Relaxed structures: Co2FeSi

In Co2FeSi, one Fe atom in 8 was replaced by Nb or W. All runs used one cell of 32 atoms, in which the atoms and the lattice relaxed.

Nb substituting for Fe in Co2FeSi (Fm-3m), 1 in 8, spin-polarized, relaxed in r2SCAN (VASP):
{"group": "Fm-3m", "cell": {"a": 11.274}, "sites": [["Co", "32f", 0.1244, 0.1244, 0.3756], ["Co", "32f", 0.1283, 0.1283, 0.1283], ["Fe", "4b", 0, 0, 0.5], ["Fe", "24d", 0, 0.25, 0.25], ["Nb", "4a", 0, 0, 0], ["Si", "8c", 0.25, 0.25, 0.25], ["Si", "24e", 0, 0, 0.2507]]}

Nb substituting for Fe in Co2FeSi (Fm-3m), 1 in 8, spin-polarized, relaxed in PBEsol (VASP):
{"group": "Fm-3m", "cell": {"a": 11.16}, "sites": [["Co", "32f", 0.1246, 0.1246, 0.3754], ["Co", "32f", 0.1281, 0.1281, 0.1281], ["Fe", "4b", 0, 0, 0.5], ["Fe", "24d", 0, 0.25, 0.25], ["Nb", "4a", 0, 0, 0], ["Si", "8c", 0.25, 0.25, 0.25], ["Si", "24e", 0, 0, 0.252]]}

W substituting for Fe in Co2FeSi (Fm-3m), 1 in 8, spin-polarized, relaxed in r2SCAN (VASP):
{"group": "Fm-3m", "cell": {"a": 11.26}, "sites": [["Co", "32f", 0.1245, 0.1245, 0.3755], ["Co", "32f", 0.1277, 0.1277, 0.1277], ["Fe", "4b", 0, 0, 0.5], ["Fe", "24d", 0, 0.25, 0.25], ["Si", "8c", 0.25, 0.25, 0.25], ["Si", "24e", 0, 0, 0.2497], ["W", "4a", 0, 0, 0]]}

W substituting for Fe in Co2FeSi (Fm-3m), 1 in 8, spin-polarized, relaxed in PBEsol (VASP):
{"group": "Fm-3m", "cell": {"a": 11.158}, "sites": [["Co", "32f", 0.1242, 0.1242, 0.3758], ["Co", "32f", 0.128, 0.128, 0.128], ["Fe", "4b", 0, 0, 0.5], ["Fe", "24d", 0, 0.25, 0.25], ["Si", "8c", 0.25, 0.25, 0.25], ["Si", "24e", 0, 0, 0.2499], ["W", "4a", 0, 0, 0]]}
